Relaxed structures: CoAgSi4

Films of CoAgSi4 with (11-20) faces were cut to different thicknesses. Each has the bulk's composition, and bare surfaces. Indices refer to the conventional cell of the ordered crystal (R-3m). The in-plane lattice was held at the bulk's, and all atoms relaxed.

The (11-20) surface of CoAgSi4 (R-3m), 3.8 Å film, relaxed in PBEsol (Quantum ESPRESSO):
12
Lattice="7.5818 -0.0074 0 -1.8916 6.2919 0 0 0 14.895" pbc="T T F"
Co 3.791 -0.004 6.448
Si 5.86 0.7 6.464
Si -0.169 5.584 6.464
Si 3.835 2.331 6.57
Si 1.855 3.954 6.57
Ag -0.946 3.146 6.731
Ag 0 0 8.164
Si 2.801 0.808 8.325
Si 2.889 5.477 8.325
Si 0.776 2.438 8.431
Co 2.845 3.142 8.447
Si 4.914 3.846 8.431

The (11-20) surface of CoAgSi4 (R-3m), 5.7 Å film, relaxed in PBEsol (Quantum ESPRESSO):
18
Lattice="7.5818 -0.0074 0 -1.8916 6.2919 0 0 0 16.7901" pbc="T T F"
Si 5.873 0.698 6.428
Si -0.183 5.586 6.428
Si 3.891 2.288 6.532
Si 1.8 3.997 6.532
Co 3.791 -0.004 6.621
Ag -0.946 3.146 6.597
Ag 0 0 8.395
Si 2.689 0.804 8.395
Si 0.729 2.521 8.395
Co 2.845 3.142 8.395
Si 4.961 3.763 8.395
Si 3.001 5.48 8.395
Co 3.791 -0.004 10.169
Ag -0.946 3.146 10.193
Si 3.891 2.288 10.258
Si 1.8 3.997 10.258
Si 5.873 0.698 10.362
Si -0.183 5.586 10.362

The (11-20) surface of CoAgSi4 (R-3m), 7.6 Å film, relaxed in PBEsol (Quantum ESPRESSO):
24
Lattice="7.5818 -0.0074 0 -1.8916 6.2919 0 0 0 18.6851" pbc="T T F"
Si 5.865 0.701 6.358
Si -0.175 5.583 6.358
Si 3.828 2.317 6.537
Si 1.862 3.968 6.537
Co 3.791 -0.004 6.633
Ag -0.946 3.146 6.565
Ag 0 0 8.367
Si 2.664 0.82 8.369
Si 0.719 2.514 8.367
Si 4.972 3.77 8.367
Si 3.026 5.464 8.369
Co 2.845 3.142 8.525
Co 3.791 -0.004 10.16
Si 5.917 0.624 10.318
Si 3.972 2.318 10.316
Ag -0.946 3.146 10.318
Si 1.719 3.966 10.316
Si -0.227 5.66 10.318
Ag 0 0 12.12
Si 2.808 0.822 12.148
Co 2.845 3.142 12.052
Si 2.883 5.462 12.148
Si 0.771 2.437 12.327
Si 4.92 3.847 12.327
